Relaxed structures: AuCu3

In AuCu3, one Au atom in 8 was replaced by Ti or Ge. All runs used one cell of 32 atoms, in which the atoms and the lattice relaxed.

AuCu3 (Pm-3m), relaxed in r2SCAN+D3(BJ):
{"group": "Pm-3m", "cell": {"a": 3.71}, "sites": [["Au", "1a", 0, 0, 0], ["Cu", "3c", 0, 0.5, 0.5]]}

Ti substituting for Au in AuCu3 (Pm-3m), 1 in 8, relaxed in r2SCAN:
{"group": "Pm-3m", "cell": {"a": 7.463}, "sites": [["Au", "1b", 0.5, 0.5, 0.5], ["Au", "3c", 0, 0.5, 0.5], ["Au", "3d", 0, 0, 0.5], ["Cu", "12i", 0, 0.2474, 0.2474], ["Cu", "12j", 0.2502, 0.2502, 0.5], ["Ti", "1a", 0, 0, 0]]}

Ti substituting for Au in AuCu3 (Pm-3m), 1 in 8, relaxed in PBEsol:
{"group": "Pm-3m", "cell": {"a": 7.422}, "sites": [["Au", "1b", 0.5, 0.5, 0.5], ["Au", "3c", 0, 0.5, 0.5], ["Au", "3d", 0, 0, 0.5], ["Cu", "12i", 0, 0.2476, 0.2476], ["Cu", "12j", 0.2501, 0.2501, 0.5], ["Ti", "1a", 0, 0, 0]]}

Ti substituting for Au in AuCu3 (Pm-3m), 1 in 8, relaxed in r2SCAN+D3(BJ):
{"group": "Pm-3m", "cell": {"a": 7.409}, "sites": [["Au", "1b", 0.5, 0.5, 0.5], ["Au", "3c", 0, 0.5, 0.5], ["Au", "3d", 0, 0, 0.5], ["Cu", "12i", 0, 0.2475, 0.2475], ["Cu", "12j", 0.2501, 0.2501, 0.5], ["Ti", "1a", 0, 0, 0]]}

Ge substituting for Au in AuCu3 (Pm-3m), 1 in 8, relaxed in r2SCAN:
{"group": "Pm-3m", "cell": {"a": 7.457}, "sites": [["Au", "1b", 0.5, 0.5, 0.5], ["Au", "3c", 0, 0.5, 0.5], ["Au", "3d", 0, 0, 0.5], ["Cu", "12i", 0, 0.247, 0.247], ["Cu", "12j", 0.2497, 0.2497, 0.5], ["Ge", "1a", 0, 0, 0]]}

Ge substituting for Au in AuCu3 (Pm-3m), 1 in 8, relaxed in PBEsol:
{"group": "Pm-3m", "cell": {"a": 7.417}, "sites": [["Au", "1b", 0.5, 0.5, 0.5], ["Au", "3c", 0, 0.5, 0.5], ["Au", "3d", 0, 0, 0.5], ["Cu", "12i", 0, 0.2472, 0.2472], ["Cu", "12j", 0.2497, 0.2497, 0.5], ["Ge", "1a", 0, 0, 0]]}

Ge substituting for Au in AuCu3 (Pm-3m), 1 in 8, relaxed in r2SCAN+D3(BJ):
{"group": "Pm-3m", "cell": {"a": 7.402}, "sites": [["Au", "1b", 0.5, 0.5, 0.5], ["Au", "3c", 0, 0.5, 0.5], ["Au", "3d", 0, 0, 0.5], ["Cu", "12i", 0, 0.2468, 0.2468], ["Cu", "12j", 0.2497, 0.2497, 0.5], ["Ge", "1a", 0, 0, 0]]}
